Crystal record: SbAuF6 (Fm-3m)

The starting structure is a calculated one from the Alexandria database (agm002211159).

How was it computed?
VASP relaxed the cell in r2SCAN, with PBE PAW potentials (F, Sb, Au), a 520 eV cutoff, Gaussian smearing of 0.1 eV. That geometry also served for the hybrid HSE06 (VASP). A copy was also relaxed with PBEsol (GPAW).

Computing times, on virtual CPUs of a shared AMD EPYC server
Method | k-points | One run
r2SCAN (VASP) | 8×8×8 | not given
r2SCAN (GPAW) | 8×8×8 | 4.5 min on 6 CPUs
PBEsol (GPAW) | 8×8×8 | 2.8 min on 2 CPUs
mTASK (VASP) | 8×8×8 | not given
HSE06 (VASP) | 5×5×5 | not given
One run is the wall time to compute the 8-atom cell from scratch, at fixed geometry with those k-points, plus any analysis of its bands, orbitals and charges, which differs between methods.

A machine-learned potential finds that this structure, once disturbed, distorts and gains at least 17 meV per atom. Spin-orbit coupling is left out of the properties listed below, though the crystal holds Sb.

What does the calculation predict?
Property | Method and value
Band gap (eV) | r2SCAN gives 0.59, HSE06 gives 1.85, PBEsol gives 0.09
Formation energy (eV/atom) | r2SCAN gives −1.958, PBEsol gives −1.748
Volume per atom (Å³) | r2SCAN gives 20.59, PBEsol gives 20.38
Harmonic-mean electron mass (m_e) | r2SCAN gives 0.495

In r2SCAN the gap is direct; the valence edge is mainly Au d; the conduction edge is mainly Au s and Sb s. In GPAW, r2SCAN gives a band gap of 0.71 eV. The machine-learned potential SevenNet-l3i5 disagrees on the volume per atom, giving 22.27 Å³.

What is known of its stability?
At 0 K, the machine-learned potential SevenNet-l3i5 finds a vibration that is very soft or unstable.

Where are the atoms?
The crystal is cubic (Fm-3m). Its primitive cell in POSCAR format:
SbAuF6
1.0
0 4.3507 4.3507
4.3507 0 4.3507
4.3507 4.3507 0
F Sb Au
6 1 1
Direct
0.7191 0.2809 0.2809
0.2809 0.7191 0.7191
0.2809 0.7191 0.2809
0.7191 0.2809 0.7191
0.2809 0.2809 0.7191
0.7191 0.7191 0.2809
0.5 0.5 0.5
0 0 0

Sb has 6 F at 1.91 Å; Au has 6 F at 2.44 Å.